Relaxed structures: MoS2

Shear strain was applied to MoS2 between [1-100] and [0001]. The strain is the decrease of the right angle between them, in hundredths of a radian. Only the atoms relaxed in the strained cells.

MoS2 (R3m), relaxed in HSE06+D3 (VASP):
{"group": "R3m", "cell": {"a": 3.136, "c": 18.64}, "sites": [["Mo", "3a", 0, 0, 0], ["S", "3a", 0, 0, 0.2504], ["S", "3a", 0, 0, 0.4163]]}

MoS2 (R3m), relaxed in LDA (SIESTA):
{"group": "R3m", "cell": {"a": 3.133, "c": 17.814}, "sites": [["Mo", "3a", 0, 0, 0], ["S", "3a", 0, 0, 0.2457], ["S", "3a", 0, 0, 0.421]]}

MoS2 (R3m), +1.5% shear strain between [1-100] and [0001], relaxed in HSE06+D3 (VASP):
{"group": "Cm", "cell": {"a": 5.431, "b": 3.136, "c": 6.439, "beta": 105.47}, "sites": [["Mo", "2a", 0.5, 0.5, 0], ["S", "2a", 0.0877, 0.5, 0.7507], ["S", "2a", 0.2456, 0.5, 0.2492]]}

MoS2 (R3m), +1.5% shear strain between [1-100] and [0001], relaxed in rev-vdW-DF2 (VASP):
{"group": "Cm", "cell": {"a": 5.491, "b": 3.17, "c": 6.369, "beta": 105.84}, "sites": [["Mo", "2a", 0, 0, 0], ["S", "2a", 0.0854, 0.5, 0.7442], ["S", "2a", 0.2479, 0.5, 0.2557]]}

MoS2 (R3m), +1.5% shear strain between [1-100] and [0001], relaxed in r2SCAN+D3(BJ) (VASP):
{"group": "Cm", "cell": {"a": 5.493, "b": 3.171, "c": 6.375, "beta": 105.83}, "sites": [["Mo", "2a", 0.5, 0.5, 0], ["S", "2a", 0.0863, 0.5, 0.7468], ["S", "2a", 0.247, 0.5, 0.253]]}

MoS2 (R3m), +1.5% shear strain between [1-100] and [0001], relaxed in LDA (SIESTA):
{"group": "Cm", "cell": {"a": 5.427, "b": 3.133, "c": 6.181, "beta": 106.16}, "sites": [["Mo", "2a", 0.5, 0.5, 0], ["S", "2a", 0.083, 0.5, 0.737], ["S", "2a", 0.2503, 0.5, 0.2629]]}

MoS2 (R3m), +3% shear strain between [1-100] and [0001], relaxed in HSE06+D3 (VASP):
{"group": "Cm", "cell": {"a": 5.432, "b": 3.136, "c": 6.413, "beta": 104.67}, "sites": [["Mo", "2a", 0.5, 0.5, 0], ["S", "2a", 0.0917, 0.5, 0.7507], ["S", "2a", 0.2416, 0.5, 0.2492]]}

MoS2 (R3m), +3% shear strain between [1-100] and [0001], relaxed in rev-vdW-DF2 (VASP):
{"group": "Cm", "cell": {"a": 5.491, "b": 3.17, "c": 6.343, "beta": 105.05}, "sites": [["Mo", "2a", 0.5, 0.5, 0], ["S", "2a", 0.0894, 0.5, 0.7442], ["S", "2a", 0.2439, 0.5, 0.2557]]}

MoS2 (R3m), +3% shear strain between [1-100] and [0001], relaxed in r2SCAN+D3(BJ) (VASP):
{"group": "Cm", "cell": {"a": 5.494, "b": 3.171, "c": 6.349, "beta": 105.04}, "sites": [["Mo", "2a", 0.5, 0.5, 0], ["S", "2a", 0.0902, 0.5, 0.7468], ["S", "2a", 0.2431, 0.5, 0.2531]]}

MoS2 (R3m), +3% shear strain between [1-100] and [0001], relaxed in LDA (SIESTA):
{"group": "Cm", "cell": {"a": 5.428, "b": 3.133, "c": 6.156, "beta": 105.37}, "sites": [["Mo", "2a", 0.5, 0.5, 0], ["S", "2a", 0.0869, 0.5, 0.7371], ["S", "2a", 0.2464, 0.5, 0.2628]]}

MoS2 (R3m), +4.5% shear strain between [1-100] and [0001], relaxed in HSE06+D3 (VASP):
{"group": "Cm", "cell": {"a": 5.433, "b": 3.136, "c": 6.387, "beta": 103.87}, "sites": [["Mo", "2a", 0.5, 0.5, 0], ["S", "2a", 0.0958, 0.5, 0.7507], ["S", "2a", 0.2375, 0.5, 0.2492]]}

MoS2 (R3m), +4.5% shear strain between [1-100] and [0001], relaxed in rev-vdW-DF2 (VASP):
{"group": "Cm", "cell": {"a": 5.492, "b": 3.17, "c": 6.317, "beta": 104.25}, "sites": [["Mo", "2a", 0.5, 0.5, 0], ["S", "2a", 0.0933, 0.5, 0.7442], ["S", "2a", 0.24, 0.5, 0.2557]]}

MoS2 (R3m), +4.5% shear strain between [1-100] and [0001], relaxed in r2SCAN+D3(BJ) (VASP):
{"group": "Cm", "cell": {"a": 5.495, "b": 3.171, "c": 6.323, "beta": 104.24}, "sites": [["Mo", "2a", 0.5, 0.5, 0], ["S", "2a", 0.0941, 0.5, 0.7468], ["S", "2a", 0.2392, 0.5, 0.2531]]}

MoS2 (R3m), +4.5% shear strain between [1-100] and [0001], relaxed in LDA (SIESTA):
{"group": "Cm", "cell": {"a": 5.428, "b": 3.133, "c": 6.13, "beta": 104.57}, "sites": [["Mo", "2a", 0.5, 0.5, 0], ["S", "2a", 0.0907, 0.5, 0.7371], ["S", "2a", 0.2426, 0.5, 0.2628]]}
